LiTbSn (F-43m)

This crystal was built from MgTbPb (F-43m; itself made from TbAuPb by substitution) by replacing Mg by Li, then replacing Pb by Sn.

How was it computed?
The geometry is from PBEsol (VASP, 520 eV cutoff) under symmetry constraints. Single-point runs followed with r2SCAN (VASP). Values from the machine-learned potential MACE-MPA-0 follow a separate relaxation.

Computing times, on virtual CPUs of a shared server
Method | k-points | One run
PBEsol (VASP) | 9×9×9 | 2.4 min on 4 CPUs
r2SCAN (VASP) | 9×9×9 | 8.2 min on 1 CPU
MACE-MPA-0 | n/a | under 1 s on 1 CPU
One run is the wall time to compute the 3-atom cell from scratch, at fixed geometry with those k-points, plus any analysis of its bands, orbitals and charges, which differs between methods.

In a related crystal, the formation energy still moved on a denser k-mesh. PBEsol: Without U the 4f levels lie too near the Fermi level. r2SCAN: Without U the 4f levels lie too near the Fermi level. Bulk LiTbSn was computed with parallel spins. At its relaxed geometry under PBEsol, one antiparallel start ends about 135 meV per magnetic atom lower, so the moment, gap and stability given are not the ground state's.

Where are the atoms?
The crystal is cubic (F-43m). Its primitive cell in extended XYZ format, in Å:
3
Lattice="0 3.2676 3.2676 -3.2676 3.2676 0 -3.2676 0 3.2676" pbc="T T T"
Li -1.634 1.634 1.634
Tb -3.268 3.268 3.268
Sn 0 0 0

What does the calculation predict?
Formation energy (eV/atom): PBEsol gives −0.426, MACE-MPA-0 gives −0.445
Spin moment per atom (μB): PBEsol gives 1.98, r2SCAN gives 1.98
Volume per atom (Å³): PBEsol gives 23.26, MACE-MPA-0 gives 24.12
Bulk modulus (GPa): MACE-MPA-0 gives 45

It has no band gap in PBEsol, and the states at the Fermi level are mainly Tb f.

What is known of its stability?
At 0 K, MACE-MPA-0 finds no imaginary vibration in a supercell of 24 atoms.